Relaxed structures: BeZnS2

A uniaxial stress strained BeZnS2 along [0001]. Positive strain is tensile. Indices refer to the conventional cell of the ordered crystal (R3m). On the cubic axes of the simpler crystal in which Be and Zn aren't told apart, [0001] is of the type <111>. The atoms and the rest of the lattice relaxed, so that the only stress is the imposed one.

BeZnS2 (R3m), relaxed in PBEsol (VASP):
{"group": "R3m", "cell": {"a": 3.608, "c": 17.764}, "sites": [["Be", "3a", 0, 0, 0.0002], ["S", "3a", 0, 0, 0.1172], ["S", "3a", 0, 0, 0.6312], ["Zn", "3a", 0, 0, 0.5014]]}

BeZnS2 (R3m), +0.5% uniaxial strain along [0001], relaxed in PBEsol (VASP):
{"group": "R3m", "cell": {"a": 3.603, "c": 17.853}, "sites": [["Be", "3a", 0, 0, 0.9997], ["S", "3a", 0, 0, 0.369], ["S", "3a", 0, 0, 0.8829], ["Zn", "3a", 0, 0, 0.4984]]}

BeZnS2 (R3m), +1% uniaxial strain along [0001], relaxed in PBEsol (VASP):
{"group": "R3m", "cell": {"a": 3.599, "c": 17.942}, "sites": [["Be", "3a", 0, 0, 0.9996], ["S", "3a", 0, 0, 0.3692], ["S", "3a", 0, 0, 0.883], ["Zn", "3a", 0, 0, 0.4982]]}

BeZnS2 (R3m), +1.5% uniaxial strain along [0001], relaxed in PBEsol (VASP):
{"group": "R3m", "cell": {"a": 3.595, "c": 18.031}, "sites": [["Be", "3a", 0, 0, 0.0006], ["S", "3a", 0, 0, 0.1168], ["S", "3a", 0, 0, 0.6307], ["Zn", "3a", 0, 0, 0.5019]]}

BeZnS2 (R3m), +1.5% uniaxial strain along [0001], other dimensions held, relaxed in PBEsol (VASP):
{"group": "R3m", "cell": {"a": 3.608, "c": 18.031}, "sites": [["Be", "3a", 0, 0, 0.9994], ["S", "3a", 0, 0, 0.3693], ["S", "3a", 0, 0, 0.883], ["Zn", "3a", 0, 0, 0.4983]]}
